Relaxed structures: OsGa3

Hydrostatic pressure was applied to OsGa3. The atoms and the lattice relaxed at each pressure.

OsGa3 (P42/mnm), at 3 GPa, relaxed in r2SCAN:
{"group": "P4_2/mnm", "cell": {"a": 6.447, "c": 6.721}, "sites": [["Ga", "4c", 0, 0.5, 0], ["Ga", "8j", 0.1544, 0.8456, 0.2345], ["Os", "4f", 0.1606, 0.1606, 0]]}

OsGa3 (P42/mnm), at 3 GPa, relaxed in PBEsol:
{"group": "P4_2/mnm", "cell": {"a": 6.437, "c": 6.678}, "sites": [["Ga", "4c", 0, 0.5, 0], ["Ga", "8j", 0.1557, 0.8443, 0.235], ["Os", "4f", 0.1588, 0.1588, 0]]}

OsGa3 (P42/mnm), at 6 GPa, relaxed in r2SCAN:
{"group": "P4_2/mnm", "cell": {"a": 6.414, "c": 6.66}, "sites": [["Ga", "4c", 0, 0.5, 0], ["Ga", "8j", 0.1544, 0.8456, 0.235], ["Os", "4f", 0.1603, 0.1603, 0]]}

OsGa3 (P42/mnm), at 6 GPa, relaxed in PBEsol:
{"group": "P4_2/mnm", "cell": {"a": 6.404, "c": 6.616}, "sites": [["Ga", "4c", 0, 0.5, 0], ["Ga", "8j", 0.1556, 0.8444, 0.2355], ["Os", "4f", 0.1585, 0.1585, 0]]}

OsGa3 (P42/mnm), at 9 GPa, relaxed in r2SCAN:
{"group": "P4_2/mnm", "cell": {"a": 6.384, "c": 6.603}, "sites": [["Ga", "4c", 0, 0.5, 0], ["Ga", "8j", 0.1543, 0.8457, 0.2354], ["Os", "4f", 0.1599, 0.1599, 0]]}

OsGa3 (P42/mnm), at 9 GPa, relaxed in PBEsol:
{"group": "P4_2/mnm", "cell": {"a": 6.375, "c": 6.558}, "sites": [["Ga", "4c", 0, 0.5, 0], ["Ga", "8j", 0.1555, 0.8445, 0.2361], ["Os", "4f", 0.1581, 0.1581, 0]]}
